Relaxed structures: SnGeSi6

In SnGeSi6, every Sn atom was replaced by Al, Ga or Sb. Each began in the structure of SnGeSi6, and the atoms and the lattice relaxed within its symmetry.

SnGeSi6 (R3), relaxed in PBEsol:
{"group": "R3", "cell": {"a": 9.716, "c": 5.784}, "sites": [["Ge", "3a", 0, 0, 0.2489], ["Si", "9b", 0.0272, 0.266, 0.2668], ["Si", "9b", 0.0917, 0.7088, 0.3905], ["Sn", "3a", 0, 0, 0.7793]]}

SnGeSi6 (R3), relaxed in r2SCAN:
{"group": "R3", "cell": {"a": 9.772, "c": 5.839}, "sites": [["Ge", "3a", 0, 0, 0.2378], ["Si", "9b", 0.031, 0.2681, 0.2724], ["Si", "9b", 0.091, 0.7067, 0.3878], ["Sn", "3a", 0, 0, 0.7818]]}

AlGeSi6 (R3), relaxed in PBEsol:
{"group": "R3", "cell": {"a": 9.652, "c": 5.569}, "sites": [["Al", "3a", 0, 0, 0.7561], ["Ge", "3a", 0, 0, 0.2448], ["Si", "9b", 0.0399, 0.2718, 0.2534], ["Si", "9b", 0.0968, 0.6999, 0.413]]}

AlGeSi6 (R3), relaxed in r2SCAN:
{"group": "R3", "cell": {"a": 9.715, "c": 5.609}, "sites": [["Al", "3a", 0, 0, 0.7596], ["Ge", "3a", 0, 0, 0.2385], ["Si", "9b", 0.04, 0.2722, 0.2602], ["Si", "9b", 0.0966, 0.7004, 0.4071]]}

GaGeSi6 (R3), relaxed in PBEsol:
{"group": "R3", "cell": {"a": 9.588, "c": 5.577}, "sites": [["Ga", "3a", 0, 0, 0.7565], ["Ge", "3a", 0, 0, 0.24], ["Si", "9b", 0.039, 0.2713, 0.255], ["Si", "9b", 0.0982, 0.699, 0.4128]]}

GaGeSi6 (R3), relaxed in r2SCAN:
{"group": "R3", "cell": {"a": 9.648, "c": 5.618}, "sites": [["Ga", "3a", 0, 0, 0.7612], ["Ge", "3a", 0, 0, 0.2343], ["Si", "9b", 0.0389, 0.2716, 0.2609], ["Si", "9b", 0.0981, 0.7, 0.4072]]}

SbGeSi6 (R3), relaxed in r2SCAN:
{"group": "R3", "cell": {"a": 9.82, "c": 5.796}, "sites": [["Ge", "3a", 0, 0, 0.2437], ["Sb", "3a", 0, 0, 0.7713], ["Si", "9b", 0.0277, 0.2667, 0.2688], ["Si", "9b", 0.0913, 0.7109, 0.3928]]}

AlGeSi6 (R3), held on the lattice of SnGeSi6, relaxed in PBEsol:
{"group": "R3", "cell": {"a": 9.716, "c": 5.784}, "sites": [["Al", "3a", 0, 0, 0.7615], ["Ge", "3a", 0, 0, 0.2354], ["Si", "9b", 0.0386, 0.2727, 0.2645], ["Si", "9b", 0.094, 0.6979, 0.4032]]}

AlGeSi6 (R3), held on the lattice of SnGeSi6, relaxed in r2SCAN:
{"group": "R3", "cell": {"a": 9.772, "c": 5.839}, "sites": [["Al", "3a", 0, 0, 0.7684], ["Ge", "3a", 0, 0, 0.2278], ["Si", "9b", 0.039, 0.273, 0.2689], ["Si", "9b", 0.0943, 0.699, 0.3991]]}
